Relaxed structures: MgCd3Se4

In MgCd3Se4, one Se atom in 16 was replaced by Sb or Bi. All runs used one cell of 32 atoms, in which the atoms and the lattice relaxed.

Sb substituting for Se in MgCd3Se4 (P-43m), 1 in 16, relaxed in r2SCAN:
{"group": "R3m", "cell": {"a": 17.273, "c": 10.615}, "sites": [["Cd", "9b", 0.0849, 0.1699, 0.6617], ["Cd", "9b", 0.1679, 0.0839, 0.3361], ["Cd", "18c", 0.001, 0.2498, 0.9976], ["Mg", "3a", 0, 0, 0.0226], ["Mg", "9b", 0.1673, 0.3346, 0.3321], ["Sb", "3a", 0, 0, 0.7616], ["Se", "9b", 0.0007, 0.5004, 0.7556], ["Se", "9b", 0.0858, 0.1715, 0.411], ["Se", "9b", 0.1663, 0.0832, 0.0856], ["Se", "18c", 0.0832, 0.4134, 0.4139]]}

Sb substituting for Se in MgCd3Se4 (P-43m), 1 in 16, relaxed in PBEsol:
{"group": "R3m", "cell": {"a": 17.159, "c": 10.53}, "sites": [["Cd", "9b", 0.0848, 0.1696, 0.6621], ["Cd", "9b", 0.1679, 0.084, 0.3357], ["Cd", "18c", 0.0012, 0.25, 0.9973], ["Mg", "3a", 0, 0, 0.0241], ["Mg", "9b", 0.1673, 0.3347, 0.3326], ["Sb", "3a", 0, 0, 0.7621], ["Se", "9b", 0.0007, 0.5003, 0.7545], ["Se", "9b", 0.0852, 0.1705, 0.4114], ["Se", "9b", 0.1674, 0.0837, 0.0854], ["Se", "18c", 0.0827, 0.4139, 0.414]]}

Bi substituting for Se in MgCd3Se4 (P-43m), 1 in 16, relaxed in r2SCAN:
{"group": "R3m", "cell": {"a": 17.282, "c": 10.653}, "sites": [["Bi", "3a", 0, 0, 0.7667], ["Cd", "9b", 0.0862, 0.1723, 0.6581], ["Cd", "9b", 0.1686, 0.0843, 0.3362], ["Cd", "18c", 0.0012, 0.25, 0.9974], ["Mg", "3a", 0, 0, 0.0309], ["Mg", "9b", 0.1675, 0.335, 0.3316], ["Se", "9b", 0.001, 0.5005, 0.7559], ["Se", "9b", 0.0859, 0.1718, 0.4091], ["Se", "9b", 0.1673, 0.0836, 0.0866], ["Se", "18c", 0.0831, 0.4133, 0.4142]]}

Bi substituting for Se in MgCd3Se4 (P-43m), 1 in 16, relaxed in PBEsol:
{"group": "R3m", "cell": {"a": 17.177, "c": 10.559}, "sites": [["Bi", "3a", 0, 0, 0.7664], ["Cd", "9b", 0.0862, 0.1724, 0.659], ["Cd", "9b", 0.1686, 0.0843, 0.3358], ["Cd", "18c", 0.0015, 0.2503, 0.9972], ["Mg", "3a", 0, 0, 0.0331], ["Mg", "9b", 0.1675, 0.335, 0.3322], ["Se", "9b", 0.0009, 0.5004, 0.7547], ["Se", "9b", 0.0853, 0.1706, 0.4096], ["Se", "9b", 0.1683, 0.0842, 0.086], ["Se", "18c", 0.0825, 0.4136, 0.4142]]}
